Relaxed structures: MgMnC2O6

Biaxial strain was applied to MgMnC2O6 in the (10-10) plane. Positive strain is tensile. The atoms and the rest of the lattice relaxed, so that the only stress is the imposed one.

MgMnC2O6 (R-3), spin-polarized, relaxed in HSE06:
{"group": "R-3", "cell": {"a": 4.705, "c": 15.409}, "sites": [["C", "6c", 0, 0, 0.2529], ["Mg", "3a", 0, 0, 0], ["Mn", "3b", 0, 0, 0.5], ["O", "18f", 0.0125, 0.7346, 0.7474]]}

MgMnC2O6 (R-3), -0.5% biaxial strain in the (10-10) plane, spin-polarized, relaxed in HSE06:
{"group": "P-1", "cell": {"a": 4.681, "b": 4.711, "c": 5.785, "alpha": 113.99, "beta": 90.0, "gamma": 119.79}, "sites": [["C", "2i", 0.2531, 0.5058, 0.7586], ["Mg", "1a", 0, 0, 0], ["Mn", "1f", 0.5, 0, 0.5], ["O", "2i", 0.0125, 0.7721, 0.2425], ["O", "2i", 0.2395, 0.7699, 0.7579], ["O", "2i", 0.468, 0.4822, 0.2422]]}

MgMnC2O6 (R-3), -0.5% biaxial strain in the (10-10) plane, spin-polarized, relaxed in PBEsol:
{"group": "P-1", "cell": {"a": 4.677, "b": 4.708, "c": 5.715, "alpha": 114.27, "beta": 90.0, "gamma": 119.79}, "sites": [["C", "2i", 0.2526, 0.5046, 0.7569], ["Mg", "1a", 0, 0, 0], ["Mn", "1f", 0.5, 0, 0.5], ["O", "2i", 0.0174, 0.7741, 0.2442], ["O", "2i", 0.2424, 0.773, 0.7561], ["O", "2i", 0.4677, 0.4868, 0.244]]}

MgMnC2O6 (R-3), -0.5% biaxial strain in the (10-10) plane, spin-polarized, relaxed in r2SCAN:
{"group": "P-1", "cell": {"a": 4.679, "b": 4.709, "c": 5.739, "alpha": 114.18, "beta": 90.0, "gamma": 119.78}, "sites": [["C", "2i", 0.253, 0.5056, 0.7582], ["Mg", "1a", 0, 0, 0], ["Mn", "1f", 0.5, 0, 0.5], ["O", "2i", 0.0143, 0.7735, 0.2429], ["O", "2i", 0.2399, 0.7713, 0.7574], ["O", "2i", 0.4669, 0.483, 0.2427]]}

MgMnC2O6 (R-3), -1% biaxial strain in the (10-10) plane, spin-polarized, relaxed in HSE06:
{"group": "P-1", "cell": {"a": 4.657, "b": 4.717, "c": 5.759, "alpha": 114.1, "beta": 90.0, "gamma": 119.57}, "sites": [["C", "2i", 0.2534, 0.5058, 0.7586], ["Mg", "1a", 0, 0, 0], ["Mn", "1f", 0.5, 0, 0.5], ["O", "2i", 0.0121, 0.7715, 0.2428], ["O", "2i", 0.239, 0.7692, 0.758], ["O", "2i", 0.4665, 0.482, 0.2423]]}

MgMnC2O6 (R-3), -1% biaxial strain in the (10-10) plane, spin-polarized, relaxed in PBEsol:
{"group": "P-1", "cell": {"a": 4.654, "b": 4.715, "c": 5.69, "alpha": 114.37, "beta": 90.0, "gamma": 119.57}, "sites": [["C", "2i", 0.2529, 0.5046, 0.7569], ["Mg", "1a", 0, 0, 0], ["Mn", "1f", 0.5, 0, 0.5], ["O", "2i", 0.0169, 0.7734, 0.2444], ["O", "2i", 0.2419, 0.7722, 0.7562], ["O", "2i", 0.4661, 0.4867, 0.244]]}

MgMnC2O6 (R-3), -1% biaxial strain in the (10-10) plane, spin-polarized, relaxed in r2SCAN:
{"group": "P-1", "cell": {"a": 4.656, "b": 4.716, "c": 5.713, "alpha": 114.28, "beta": 90.01, "gamma": 119.57}, "sites": [["C", "2i", 0.2534, 0.5056, 0.7582], ["Mg", "1a", 0, 0, 0], ["Mn", "1f", 0.5, 0, 0.5], ["O", "2i", 0.0138, 0.7728, 0.2431], ["O", "2i", 0.2394, 0.7705, 0.7575], ["O", "2i", 0.4654, 0.4829, 0.2427]]}

MgMnC2O6 (R-3), -1.5% biaxial strain in the (10-10) plane, spin-polarized, relaxed in HSE06:
{"group": "P-1", "cell": {"a": 4.634, "b": 4.723, "c": 5.733, "alpha": 114.2, "beta": 90.01, "gamma": 119.36}, "sites": [["C", "2i", 0.2537, 0.5059, 0.7585], ["Mg", "1a", 0, 0, 0], ["Mn", "1f", 0.5, 0, 0.5], ["O", "2i", 0.0117, 0.7708, 0.243], ["O", "2i", 0.2385, 0.7686, 0.7581], ["O", "2i", 0.4649, 0.4819, 0.2423]]}

MgMnC2O6 (R-3), -1.5% biaxial strain in the (10-10) plane, spin-polarized, relaxed in PBEsol:
{"group": "P-1", "cell": {"a": 4.63, "b": 4.722, "c": 5.664, "alpha": 114.47, "beta": 90.0, "gamma": 119.35}, "sites": [["C", "2i", 0.2533, 0.5047, 0.7569], ["Mg", "1a", 0, 0, 0], ["Mn", "1f", 0.5, 0, 0.5], ["O", "2i", 0.0164, 0.7726, 0.2446], ["O", "2i", 0.2415, 0.7714, 0.7563], ["O", "2i", 0.4644, 0.4866, 0.244]]}

MgMnC2O6 (R-3), -1.5% biaxial strain in the (10-10) plane, spin-polarized, relaxed in r2SCAN:
{"group": "P-1", "cell": {"a": 4.632, "b": 4.723, "c": 5.687, "alpha": 114.38, "beta": 90.01, "gamma": 119.35}, "sites": [["C", "2i", 0.2538, 0.5056, 0.7582], ["Mg", "1a", 0, 0, 0], ["Mn", "1f", 0.5, 0, 0.5], ["O", "2i", 0.0132, 0.772, 0.2433], ["O", "2i", 0.239, 0.7698, 0.7575], ["O", "2i", 0.4637, 0.4827, 0.2428]]}

MgMnC2O6 (R-3), -1.5% biaxial strain in the (10-10) plane, other dimensions held, spin-polarized, relaxed in HSE06:
{"group": "P-1", "cell": {"a": 4.634, "b": 4.687, "c": 5.728, "alpha": 66.04, "beta": 66.14, "gamma": 60.37}, "sites": [["C", "2i", 0.2524, 0.253, 0.2414], ["Mg", "1a", 0, 0, 0], ["Mn", "1h", 0.5, 0.5, 0.5], ["O", "2i", 0.0167, 0.76, 0.7577], ["O", "2i", 0.2404, 0.5306, 0.2425], ["O", "2i", 0.4687, 0.0124, 0.7578]]}

MgMnC2O6 (R-3), -1.5% biaxial strain in the (10-10) plane, other dimensions held, spin-polarized, relaxed in PBEsol:
{"group": "P-1", "cell": {"a": 4.63, "b": 4.683, "c": 5.66, "alpha": 65.76, "beta": 65.86, "gamma": 60.37}, "sites": [["C", "2i", 0.2518, 0.2526, 0.2429], ["Mg", "1a", 0, 0, 0], ["Mn", "1h", 0.5, 0.5, 0.5], ["O", "2i", 0.0217, 0.757, 0.756], ["O", "2i", 0.2433, 0.5311, 0.244], ["O", "2i", 0.4686, 0.0173, 0.7561]]}

MgMnC2O6 (R-3), -1.5% biaxial strain in the (10-10) plane, other dimensions held, spin-polarized, relaxed in r2SCAN:
{"group": "P-1", "cell": {"a": 4.632, "b": 4.685, "c": 5.683, "alpha": 65.85, "beta": 65.95, "gamma": 60.37}, "sites": [["C", "2i", 0.2522, 0.2529, 0.2417], ["Mg", "1a", 0, 0, 0], ["Mn", "1h", 0.5, 0.5, 0.5], ["O", "2i", 0.0186, 0.7596, 0.7573], ["O", "2i", 0.2407, 0.5317, 0.2428], ["O", "2i", 0.4678, 0.0143, 0.7573]]}
